Relaxed structures: Zr4Te5S

In Zr4Te5S, every Zr atom was replaced by Ti, Sn or Hf. Each began in the structure of Zr4Te5S, and the atoms and the lattice relaxed within its symmetry.

Ti4Te5S (C2/m), relaxed in PBEsol (VASP) (doubtful: the result may have an error that comes from the set-up or the analysis):
{"group": "C2/m", "cell": {"a": 16.478, "b": 3.621, "c": 7.587, "beta": 102.6}, "sites": [["S", "2c", 0, 0, 0.5], ["Te", "2a", 0, 0, 0], ["Te", "4i", 0.1647, 0.5, 0.8469], ["Te", "4i", 0.1734, 0.5, 0.3218], ["Ti", "4i", 0.0022, 0.5, 0.2941], ["Ti", "4i", 0.1441, 0, 0.573]]}

Sn4Te5S (C2/m), unstable to distortion according to a learned potential, relaxed in PBEsol (VASP) (doubtful: the result may have an error that comes from the set-up or the analysis):
{"group": "C2/m", "cell": {"a": 17.982, "b": 4.244, "c": 8.093, "beta": 107.43}, "sites": [["S", "2c", 0, 0, 0.5], ["Sn", "4i", 0.0219, 0.5, 0.7527], ["Sn", "4i", 0.1664, 0, 0.5779], ["Te", "2a", 0, 0, 0], ["Te", "4i", 0.1557, 0.5, 0.3183], ["Te", "4i", 0.2003, 0.5, 0.8688]]}

Hf4Te5S (C2/m), relaxed in PBEsol (VASP) (doubtful: the result may have an error that comes from the set-up or the analysis):
{"group": "C2/m", "cell": {"a": 17.067, "b": 3.782, "c": 7.834, "beta": 102.52}, "sites": [["Hf", "4i", 0.0013, 0.5, 0.2896], ["Hf", "4i", 0.147, 0, 0.5703], ["S", "2c", 0, 0, 0.5], ["Te", "2a", 0, 0, 0], ["Te", "4i", 0.1668, 0.5, 0.8459], ["Te", "4i", 0.1726, 0.5, 0.3125]]}

Ti4Te5S (C2/m), held on the lattice of Zr4Te5S, relaxed in r2SCAN (VASP) (doubtful: the result may have an error that comes from the set-up or the analysis):
{"group": "C2/m", "cell": {"a": 17.544, "b": 3.906, "c": 8.013, "beta": 102.36}, "sites": [["S", "2c", 0, 0, 0.5], ["Te", "2a", 0, 0, 0], ["Te", "4i", 0.1581, 0.5, 0.8219], ["Te", "4i", 0.1666, 0.5, 0.3418], ["Ti", "4i", 0.0017, 0.5, 0.2945], ["Ti", "4i", 0.1366, 0, 0.5693]]}

Ti4Te5S (C2/m), held on the lattice of Zr4Te5S, relaxed in PBEsol (VASP) (doubtful: the result may have an error that comes from the set-up or the analysis):
{"group": "C2/m", "cell": {"a": 17.174, "b": 3.808, "c": 7.905, "beta": 102.27}, "sites": [["S", "2c", 0, 0, 0.5], ["Te", "2a", 0, 0, 0], ["Te", "4i", 0.1585, 0.5, 0.8299], ["Te", "4i", 0.1713, 0.5, 0.3379], ["Ti", "4i", 0.0031, 0.5, 0.2986], ["Ti", "4i", 0.1392, 0, 0.571]]}
